Relaxed structures: Ta2TiC3

One point defect at a time was put into Ta2TiC3: Ta-on-Ti antisite; Ta vacancy (site 2 of 2). The perfect cell has 48 atoms. Its lattice was held, and the atoms relaxed.

Ta2TiC3 (P-3m1), relaxed in r2SCAN:
{"group": "P-3m1", "cell": {"a": 3.13, "c": 15.295}, "sites": [["C", "1a", 0, 0, 0], ["C", "1b", 0, 0, 0.5], ["C", "2d", "1/3", "2/3", 0.3306], ["C", "2d", "1/3", "2/3", 0.8371], ["Ta", "2c", 0, 0, 0.2454], ["Ta", "2d", "1/3", "2/3", 0.5844], ["Ti", "2d", "1/3", "2/3", 0.0797]]}

Ta2TiC3 (P-3m1), relaxed in PBEsol:
{"group": "P-3m1", "cell": {"a": 3.112, "c": 15.195}, "sites": [["C", "1a", 0, 0, 0], ["C", "1b", 0, 0, 0.5], ["C", "2d", "1/3", "2/3", 0.3302], ["C", "2d", "1/3", "2/3", 0.8382], ["Ta", "2c", 0, 0, 0.2449], ["Ta", "2d", "1/3", "2/3", 0.5846], ["Ti", "2d", "1/3", "2/3", 0.0796]]}

A neutral Ta-on-Ti antisite in Ta2TiC3 (P-3m1), 48-atom cell, relaxed in r2SCAN:
{"group": "P3m1", "cell": {"a": 6.26, "c": 15.295}, "sites": [["C", "1a", 0, 0, 0.3311], ["C", "1a", 0, 0, 0.8368], ["C", "1b", "1/3", "2/3", 0.1632], ["C", "1b", "1/3", "2/3", 0.6692], ["C", "1c", "2/3", "1/3", 0.5002], ["C", "1c", "2/3", "1/3", 0.9997], ["C", "3d", 0.1665, 0.333, 0.5002], ["C", "3d", 0.1673, 0.3346, 0.9994], ["C", "3d", 0.3331, 0.1665, 0.6692], ["C", "3d", 0.3351, 0.1675, 0.1632], ["C", "3d", 0.5, 0, 0.3312], ["C", "3d", 0.5001, 0.0003, 0.8368], ["Ta", "1a", 0, 0, 0.0796], ["Ta", "1a", 0, 0, 0.5845], ["Ta", "1b", "1/3", "2/3", 0.4163], ["Ta", "1c", "2/3", "1/3", 0.2452], ["Ta", "1c", "2/3", "1/3", 0.754], ["Ta", "3d", 0.1668, 0.3336, 0.7543], ["Ta", "3d", 0.1675, 0.3349, 0.2468], ["Ta", "3d", 0.3336, 0.1668, 0.4156], ["Ta", "3d", 0.5, 0, 0.5846], ["Ti", "1b", "1/3", "2/3", 0.9202], ["Ti", "3d", 0.3351, 0.1675, 0.9188], ["Ti", "3d", 0.5002, 0.0004, 0.0798]]}

A neutral Ta-on-Ti antisite in Ta2TiC3 (P-3m1), 48-atom cell, relaxed in PBEsol:
{"group": "P3m1", "cell": {"a": 6.225, "c": 15.195}, "sites": [["C", "1a", 0, 0, 0.3307], ["C", "1a", 0, 0, 0.8377], ["C", "1b", "1/3", "2/3", 0.1622], ["C", "1b", "1/3", "2/3", 0.6696], ["C", "1c", "2/3", "1/3", 0.5003], ["C", "1c", "2/3", "1/3", 0.9997], ["C", "3d", 0.0001, 0.5, 0.3309], ["C", "3d", 0.1665, 0.3331, 0.5002], ["C", "3d", 0.1676, 0.3352, 0.9992], ["C", "3d", 0.3331, 0.1666, 0.6696], ["C", "3d", 0.3356, 0.1678, 0.1625], ["C", "3d", 0.5001, 0.0002, 0.8377], ["Ta", "1a", 0, 0, 0.0794], ["Ta", "1a", 0, 0, 0.5846], ["Ta", "1b", "1/3", "2/3", 0.416], ["Ta", "1c", "2/3", "1/3", 0.2451], ["Ta", "1c", "2/3", "1/3", 0.7545], ["Ta", "3d", 0.1668, 0.3335, 0.7548], ["Ta", "3d", 0.1674, 0.3348, 0.2463], ["Ta", "3d", 0.3335, 0.1668, 0.4155], ["Ta", "3d", 0.5, 0, 0.5847], ["Ti", "1b", "1/3", "2/3", 0.92], ["Ti", "3d", 0.335, 0.1675, 0.919], ["Ti", "3d", 0.5002, 0.0003, 0.0797]]}

A neutral Ta vacancy (site 2 of 2) in Ta2TiC3 (P-3m1), 48-atom cell, relaxed in r2SCAN:
{"group": "P3m1", "cell": {"a": 6.26, "c": 15.295}, "sites": [["C", "1a", 0, 0, 0.0017], ["C", "1a", 0, 0, 0.4986], ["C", "1b", "1/3", "2/3", 0.3295], ["C", "1b", "1/3", "2/3", 0.837], ["C", "1c", "2/3", "1/3", 0.1636], ["C", "1c", "2/3", "1/3", 0.6692], ["C", "3d", 0.0023, 0.5011, 0.4994], ["C", "3d", 0.1668, 0.3336, 0.6693], ["C", "3d", 0.1714, 0.3428, 0.1619], ["C", "3d", 0.333, 0.1665, 0.8372], ["C", "3d", 0.3412, 0.1706, 0.3337], ["C", "3d", 0.5003, 0.0007, 0.9995], ["Ta", "1a", 0, 0, 0.7544], ["Ta", "1b", "1/3", "2/3", 0.5833], ["Ta", "1c", "2/3", "1/3", 0.4185], ["Ta", "3d", 0, 0.5, 0.7541], ["Ta", "3d", 0.0037, 0.5019, 0.2433], ["Ta", "3d", 0.1632, 0.3265, 0.4107], ["Ta", "3d", 0.3323, 0.1662, 0.5849], ["Ti", "1b", "1/3", "2/3", 0.0784], ["Ti", "1c", "2/3", "1/3", 0.9225], ["Ti", "3d", 0.1664, 0.3328, 0.9214], ["Ti", "3d", 0.3275, 0.1637, 0.084]]}

A neutral Ta vacancy (site 2 of 2) in Ta2TiC3 (P-3m1), 48-atom cell, relaxed in PBEsol:
{"group": "P3m1", "cell": {"a": 6.225, "c": 15.195}, "sites": [["C", "1a", 0, 0, 0.0016], ["C", "1a", 0, 0, 0.4986], ["C", "1b", "1/3", "2/3", 0.3292], ["C", "1b", "1/3", "2/3", 0.838], ["C", "1c", "2/3", "1/3", 0.1625], ["C", "1c", "2/3", "1/3", 0.6696], ["C", "3d", 0.0018, 0.5009, 0.4992], ["C", "3d", 0.1668, 0.3336, 0.6697], ["C", "3d", 0.1703, 0.3406, 0.1616], ["C", "3d", 0.3332, 0.1666, 0.8383], ["C", "3d", 0.3393, 0.1697, 0.3324], ["C", "3d", 0.5003, 0.0005, 0.9999], ["Ta", "1a", 0, 0, 0.755], ["Ta", "1b", "1/3", "2/3", 0.5836], ["Ta", "1c", "2/3", "1/3", 0.4178], ["Ta", "3d", 0, 0.5, 0.7547], ["Ta", "3d", 0.003, 0.5015, 0.2432], ["Ta", "3d", 0.1638, 0.3275, 0.4111], ["Ta", "3d", 0.3325, 0.1663, 0.5847], ["Ti", "1b", "1/3", "2/3", 0.0782], ["Ti", "1c", "2/3", "1/3", 0.9222], ["Ti", "3d", 0.1663, 0.3326, 0.9214], ["Ti", "3d", 0.3284, 0.1642, 0.0834]]}
